Crystal record: Cd5Zn2STe6 (Cm)

The starting structure is that of CdTe (F-43m), with 2/7 of the Cd replaced by Zn and 1/7 of the Te replaced by S in one ordered arrangement.

Structure relaxed by r2SCAN in the program VASP. Also run on that structure: the hybrid HSE06 (VASP). Relaxed separately: PBEsol (Quantum ESPRESSO).

Computing times, on virtual CPUs of a shared Intel Xeon server
Method | k-points | One run
r2SCAN (VASP) | 7×7×2 | not given
r2SCAN (GPAW) | 7×7×2 | 25 min on 8 CPUs
PBEsol (Quantum ESPRESSO) | 7×7×2 | not given
HSE06 (VASP) | 4×4×1 | not given
One run is the wall time to compute the 14-atom cell from scratch, at fixed geometry with those k-points, plus any analysis of its bands, orbitals and charges, which differs between methods.

Spin-orbit coupling is left out of the properties listed below, though the crystal holds Te. The formation energy's elemental references include the S8 molecule.

The crystal is monoclinic (Cm). Its primitive cell in extended XYZ format, in Å:
14
Lattice="7.3953 -2.2375 0.0194 7.3953 2.2375 0.0194 -1.3096 0 13.3875" pbc="T T T"
S 6.883 0 12.028
Zn 8.141 0 3.755
Zn 9.174 0 11.513
Cd -1.165 0 13.209
Cd 4.117 0 1.838
Cd 12.166 0 5.794
Cd 1.341 0 7.674
Cd 5.381 0 9.924
Te 5.558 0 4.258
Te 9.373 0 6.099
Te 13.381 0 8.342
Te 2.541 0 10.232
Te 12.108 0 0.254
Te 1.342 0 2.401

Property | Method and value
Band gap (eV) | r2SCAN gives 1.16, HSE06 gives 1.56, PBEsol gives 0.64
Formation energy (eV/atom) | r2SCAN gives −0.586, PBEsol gives −0.401
Volume per atom (Å³) | r2SCAN gives 31.65, PBEsol gives 30.88
Harmonic-mean electron mass (m_e) | r2SCAN gives 0.101, PBEsol gives 0.064
Harmonic-mean hole mass (m_e) | r2SCAN gives 0.24, PBEsol gives 0.15

In r2SCAN the gap is direct; the valence edge is mainly Te p; the conduction edge is mainly Cd s and Te s.

At 0 K, the machine-learned potential PET-OMat-S+D3(BJ) finds no imaginary vibration in a supercell of 56 atoms.